Crystal record: Sc4PTeSeS (P2/m)

This crystal was modelled from Sc4SbTeSe2 (P2/m) by replacing 50% of the Se by S in an ordered pattern, then replacing Sb by P.

Method
We optimised the atoms and lattice with plane-wave r2SCAN in our DFT code, keeping the symmetry. We then ran the hybrid HSE06 (our DFT code) on the result. For comparison we relaxed it with PBEsol (our DFT code) and the machine-learned potential PET-OMAD-S.

Computing times, on virtual CPUs of a shared AMD EPYC server
Method | k-points | One run
r2SCAN (our DFT code) | 6×9×5 | 73 s on 1 CPU
r2SCAN (VASP) | 6×9×5 | not given
PBEsol (our DFT code) | 6×9×5 | 45 s on 1 CPU
HSE06 (our DFT code) | 5×7×4 | 94 s on 4 CPUs
PET-OMAD-S | n/a | under 1 s on 1 CPU
One run is the wall time to compute the 8-atom cell from scratch, at fixed geometry with those k-points, plus any analysis of its bands, orbitals and charges, which differs between methods.

The formation energy's elemental references include orthorhombic P and the S8 molecule. HSE06 tends to make a metal's bands too wide and its moments too large, so a GGA is often nearer to measurement. The density of states is a broadened average over interpolated bands, and can be 20% or more from the value at the Fermi level itself.

Structure
data_Sc4PTeSeS
_symmetry_space_group_name_H-M 'P2/m'
_symmetry_Int_Tables_number 10
_cell_length_a 6.63
_cell_length_b 3.834
_cell_length_c 6.821
_cell_angle_alpha 90
_cell_angle_beta 109.1
_cell_angle_gamma 90
loop_
_atom_site_label
_atom_site_fract_x
_atom_site_fract_y
_atom_site_fract_z
Sc1 0.731 0 0.2075
Sc2 0.2444 0.5 0.2162
S1 0.5 0.5 0
Se1 0.5 0 0.5
P1 0 0 0
Te1 0 0.5 0.5

Properties
Method | Formation energy (eV/atom) | Volume per atom (Å³) | Bulk modulus (GPa) | Density of states at E_F (states/eV per atom)
r2SCAN | −1.789 | 20.48 | n/a | 0.45
HSE06 | n/a | n/a | n/a | 0.35
PBEsol | −1.654 | 19.72 | n/a | 0.45
PET-OMAD-S | −1.663 | 19.72 | 89 | n/a

It has no band gap in r2SCAN, and the states at the Fermi level are mainly Sc d. It has none in HSE06 either.

Stability
At 0 K, PET-OMAD-S finds no imaginary vibration in a supercell of 64 atoms.